Trigonal Zr2InN from first principles

This crystal was modelled from Zr2GaN (R3m) by replacing Ga by In.

How was it computed?
Our DFT code relaxed the cell in r2SCAN, with our DFT code's soft PAW datasets, plane waves to 500 eV, Gaussian smearing of 0.1 eV. A copy was also relaxed with PBEsol (our DFT code).

Computing times, on virtual CPUs of a shared AMD EPYC server
Method | k-points | One run
r2SCAN (our DFT code) | 13×13×13 | 83 s on 1 CPU
PBEsol (our DFT code) | 13×13×13 | 51 s on 1 CPU
LAK (VASP) | 13×13×13 | not given
HSE06 (our DFT code) | 11×11×11 | 50 s on 8 CPUs
One run is the wall time to compute the 4-atom cell from scratch, at fixed geometry with those k-points, plus any analysis of its bands, orbitals and charges, which differs between methods.

The plasma energy is the unscreened one, from the bands' slopes on the Fermi surface, which was sampled on a fine grid of its own, and not on the k-mesh. It is not the plasmon's energy, which is shifted by transitions between bands. Among metals that have been measured, Drude fits to optical data mostly come within 10% of such values for simple and noble metals. They are up to about 40% lower for transition metals and their compounds, and lower still for strongly correlated ones. The mean over directions is a root mean square. The resistivity is only the part that phonons cause in a perfect, ordered crystal, by the Boltzmann equation with harmonic phonons and no thermal expansion. In tests, half of 74 compounds measured 1.1 to 2 times r2SCAN's value, or 1.2 to 2.1 times PBEsol's, in part from their defects. A quarter measured more, carbides often several times as much, and a few about a third less than was computed. The mean over directions is the inverse of the mean conductivity, and is near a polycrystal's value.

Where are the atoms?
data_Zr2InN
_symmetry_space_group_name_H-M 'R3m'
_symmetry_Int_Tables_number 160
_cell_length_a 3.284
_cell_length_b 3.284
_cell_length_c 22.47
_cell_angle_alpha 90
_cell_angle_beta 90
_cell_angle_gamma 120
loop_
_atom_site_label
_atom_site_fract_x
_atom_site_fract_y
_atom_site_fract_z
N1 0 0 0.6075
In1 0 0 0.4395
Zr1 0 0 0.9958
Zr2 0 0 0.2174

What does the calculation predict?
Method | Formation energy (eV/atom) | Volume per atom (Å³) | Resistivity from phonons at 300 K (mean over directions), in μΩ cm | Drude plasma energy (mean over directions), in eV
r2SCAN | −1.212 | 17.49 | 31.8 | 3.67
PBEsol | −1.204 | 17.05 | 29.6 | 3.52

It has no band gap in r2SCAN, and the states at the Fermi level are mainly Zr d. It has none in HSE06 either. Local-orbital vdW-DF2 in the program SIESTA disagrees on the volume per atom, giving 18.90 Å³.

What is known of its stability?
At 0 K, r2SCAN finds no imaginary vibration in a supercell of 500 atoms.